Crystal record: Ir3Pt3Al6Si2 (R-3m)

This crystal was built from Co3Al3Si (R-3m) by replacing Co by Ir, then replacing 50% of the Ir by Pt in an ordered pattern.

Method
We optimised the atoms and lattice with plane-wave r2SCAN in our DFT code, keeping the symmetry. For comparison we relaxed it with the hybrid HSE06 (our DFT code) and PBEsol (our DFT code).

Computing times, on virtual CPUs of a shared AMD EPYC server
Method | k-points | One run
r2SCAN (our DFT code) | 6×6×6 | 59 s on 1 CPU
r2SCAN (VASP) | 6×6×6 | not given
PBEsol (our DFT code) | 6×6×6 | 44 s on 1 CPU
r2SCAN+SOC (our DFT code) | 6×6×6 | 93 s on 2 CPUs
HSEsol+SOC (our DFT code) | 6×6×6 | 5.1 min on 16 CPUs
HSE06 (our DFT code) | 6×6×6 | 64 s on 8 CPUs
One run is the wall time to compute the 14-atom cell from scratch, at fixed geometry with those k-points, plus any analysis of its bands, orbitals and charges, which differs between methods.

A machine-learned potential finds that this structure, once disturbed, distorts and gains at least 16 meV per atom. HSE06 tends to make a metal's bands too wide and its moments too large, so a GGA is often nearer to measurement. The density of states is a broadened average over interpolated bands, and can be 20% or more from the value at the Fermi level itself.

Structure
The crystal is trigonal (R-3m). Its primitive cell in POSCAR format:
Ir3Pt3Al6Si2
1.0
4.1883 2.4181 -3.4937
-4.1883 2.4181 -3.4937
0 4.8362 3.4937
Al Si Ir Pt
6 2 3 3
Direct
0.9979 0.9979 0.5001
0.5021 0.5021 0.9999
0.4999 0.9979 0.0021
0.0001 0.5021 0.4979
0.9979 0.4999 0.0021
0.5021 0.0001 0.4979
0.9579 0.9579 0.0421
0.5421 0.5421 0.4579
0.75 0.75 0.75
0.25 0.75 0.25
0.75 0.25 0.25
0.25 0.25 0.25
0.75 0.25 0.75
0.25 0.75 0.75

Properties
Property | Method and value
Formation energy (eV/atom) | r2SCAN gives −0.696, HSE06 gives −0.792, PBEsol gives −0.648
Volume per atom (Å³) | r2SCAN gives 15.16, HSE06 gives 15.12, PBEsol gives 15.08
Density of states within 0.4 eV of E_F (states/eV per atom) | r2SCAN gives 0.36, HSE06 gives 0.27, PBEsol gives 0.41

It has no band gap in r2SCAN. It has none in HSEsol+SOC or HSE06 either.

Stability
At 0 K, PBEsol finds it unstable, with imaginary vibration at the zone centre (down to 57i cm⁻¹).